Relaxed structures: MnTe

Hydrostatic pressure was applied to MnTe. The atoms and the lattice relaxed at each pressure.

MnTe (P63/mmc), at 4 GPa, spin-polarized, relaxed in PBEsol (VASP):
{"group": "P6_3/mmc", "cell": {"a": 3.861, "c": 6.033}, "sites": [["Mn", "2a", 0, 0, 0], ["Te", "2c", "1/3", "2/3", 0.25]]}

MnTe (P63/mmc), at 6 GPa, spin-polarized, relaxed in PBEsol (VASP):
{"group": "P6_3/mmc", "cell": {"a": 3.801, "c": 5.946}, "sites": [["Mn", "2a", 0, 0, 0], ["Te", "2c", "1/3", "2/3", 0.25]]}
